Relaxed structures from a DFT study of Mn on In's site in InP (F-43m)

They can include metastable forms and reference structures, such as a clean host or a free molecule. Learned potentials proposed many of the starting structures, and made any amorphous part.

A periodic cell (In26MnP27, charge +2, net moment 4 μB), relaxed in DD-RSH-CAM:
54
Lattice="-8.8286 0 8.8286 0 8.8286 8.8286 -8.8286 8.8286 0" pbc="T T T"
In -2.949 0.026 2.946
In -5.895 2.968 2.934
In -8.834 5.921 2.946
In -8.833 11.748 2.928
P -4.412 4.404 4.416
P -7.349 7.352 4.421
P -10.3 10.291 4.428
In -5.884 0.025 5.879
In -2.933 2.968 5.895
In -11.769 5.89 5.888
In -5.889 5.887 5.89
In -8.825 8.835 5.895
P -4.42 7.358 7.349
P -7.363 4.384 7.354
P -10.296 7.338 7.361
P -13.229 10.29 7.356
P -7.359 10.302 7.362
P -10.292 13.265 7.363
In -5.901 2.92 8.819
In -14.712 5.922 8.826
In -8.829 5.876 8.829
In -2.941 5.927 8.822
In -11.762 8.835 8.833
In -5.892 8.838 8.829
In -8.825 11.802 8.832
Mn -8.825 17.637 8.832
P -10.301 4.383 10.296
P -7.361 7.341 10.296
P -13.235 7.351 10.309
P -16.208 10.221 10.279
P -10.295 10.302 10.298
P -4.421 10.297 10.299
P -13.248 13.229 10.29
P -7.358 13.266 10.299
P -10.284 16.22 10.297
In -11.765 5.888 11.769
In -5.892 5.889 11.765
In -8.828 8.839 11.765
In -14.708 8.853 11.778
In -11.766 11.79 11.767
P -10.306 7.358 13.239
P -13.242 10.307 13.243
P -7.358 10.297 13.237
P -16.195 13.229 13.238
P -10.292 13.231 13.247
P -13.243 16.174 13.241
In -8.829 5.927 14.715
In -11.767 8.866 14.719
In -8.851 11.746 14.731
In -14.719 11.79 14.72
P -10.265 10.22 16.221
P -13.238 13.23 16.194
P -16.189 16.22 16.202
In -11.754 11.747 17.64
